Relaxed structures: Mg2SiGeO6

In Mg2SiGeO6, one Si atom in 4 was replaced by Ga or In. All runs used one cell of 40 atoms, in which the atoms and the lattice relaxed.

Ga substituting for Si in Mg2SiGeO6 (R3), 1 in 4, spin-polarized, relaxed in r2SCAN (VASP):
{"group": "R3", "cell": {"a": 9.761, "c": 13.673}, "sites": [["Ga", "3a", 0, 0, 0.1505], ["Ge", "3a", 0, 0, 0.8455], ["Ge", "9b", 0.1676, 0.3363, 0.179], ["Mg", "3a", 0, 0, 0.3564], ["Mg", "3a", 0, 0, 0.6423], ["Mg", "9b", 0.0008, 0.4992, 0.641], ["Mg", "9b", 0.0031, 0.5017, 0.3597], ["O", "9b", 0.0012, 0.6872, 0.4256], ["O", "9b", 0.0027, 0.1848, 0.4252], ["O", "9b", 0.0095, 0.3586, 0.2408], ["O", "9b", 0.0155, 0.8511, 0.2472], ["O", "9b", 0.0159, 0.8261, 0.5752], ["O", "9b", 0.0263, 0.1859, 0.0857], ["O", "9b", 0.1663, 0.0218, 0.7573], ["O", "9b", 0.1766, 0.6909, 0.575], ["Si", "9b", 0.1669, 0.3338, 0.4901]]}

Ga substituting for Si in Mg2SiGeO6 (R3), 1 in 4, spin-polarized, relaxed in LDA (VASP):
{"group": "R3", "cell": {"a": 9.713, "c": 13.546}, "sites": [["Ga", "3a", 0, 0, 0.15], ["Ge", "3a", 0, 0, 0.846], ["Ge", "9b", 0.1673, 0.336, 0.1795], ["Mg", "3a", 0, 0, 0.3564], ["Mg", "3a", 0, 0, 0.6424], ["Mg", "9b", 0.0004, 0.4991, 0.6414], ["Mg", "9b", 0.003, 0.5016, 0.36], ["O", "9b", 0.0005, 0.6869, 0.4249], ["O", "9b", 0.0021, 0.1847, 0.4244], ["O", "9b", 0.009, 0.3586, 0.2412], ["O", "9b", 0.0153, 0.8516, 0.2476], ["O", "9b", 0.0162, 0.8264, 0.5754], ["O", "9b", 0.0261, 0.1855, 0.0857], ["O", "9b", 0.1658, 0.0218, 0.7566], ["O", "9b", 0.176, 0.6908, 0.5754], ["Si", "9b", 0.1668, 0.3336, 0.4897]]}

In substituting for Si in Mg2SiGeO6 (R3), 1 in 4, spin-polarized, relaxed in r2SCAN (VASP):
{"group": "R3", "cell": {"a": 9.844, "c": 13.741}, "sites": [["Ge", "3a", 0, 0, 0.8461], ["Ge", "9b", 0.1706, 0.3432, 0.179], ["In", "3a", 0, 0, 0.145], ["Mg", "3a", 0, 0, 0.3571], ["Mg", "3a", 0, 0, 0.6429], ["Mg", "9b", 0.008, 0.5042, 0.3589], ["Mg", "9b", 0.1657, 0.3339, 0.9715], ["O", "9b", 0.0008, 0.6862, 0.4277], ["O", "9b", 0.0057, 0.1824, 0.4267], ["O", "9b", 0.0099, 0.3598, 0.2398], ["O", "9b", 0.0172, 0.8279, 0.5762], ["O", "9b", 0.0224, 0.8489, 0.25], ["O", "9b", 0.0284, 0.202, 0.0824], ["O", "9b", 0.1662, 0.0238, 0.7578], ["O", "9b", 0.1777, 0.6914, 0.576], ["Si", "9b", 0.1665, 0.8322, 0.4905]]}

In substituting for Si in Mg2SiGeO6 (R3), 1 in 4, spin-polarized, relaxed in LDA (VASP):
{"group": "R3", "cell": {"a": 9.793, "c": 13.609}, "sites": [["Ge", "3a", 0, 0, 0.8465], ["Ge", "9b", 0.17, 0.3428, 0.1795], ["In", "3a", 0, 0, 0.1444], ["Mg", "3a", 0, 0, 0.3569], ["Mg", "3a", 0, 0, 0.6429], ["Mg", "9b", 0.008, 0.5045, 0.3592], ["Mg", "9b", 0.1661, 0.3346, 0.9721], ["O", "9b", 0.0051, 0.1824, 0.4259], ["O", "9b", 0.0094, 0.3601, 0.2404], ["O", "9b", 0.0175, 0.8281, 0.5763], ["O", "9b", 0.0193, 0.6668, 0.0935], ["O", "9b", 0.0225, 0.8497, 0.2505], ["O", "9b", 0.0278, 0.2018, 0.0825], ["O", "9b", 0.1657, 0.0238, 0.757], ["O", "9b", 0.1769, 0.691, 0.5762], ["Si", "9b", 0.1662, 0.8321, 0.4901]]}
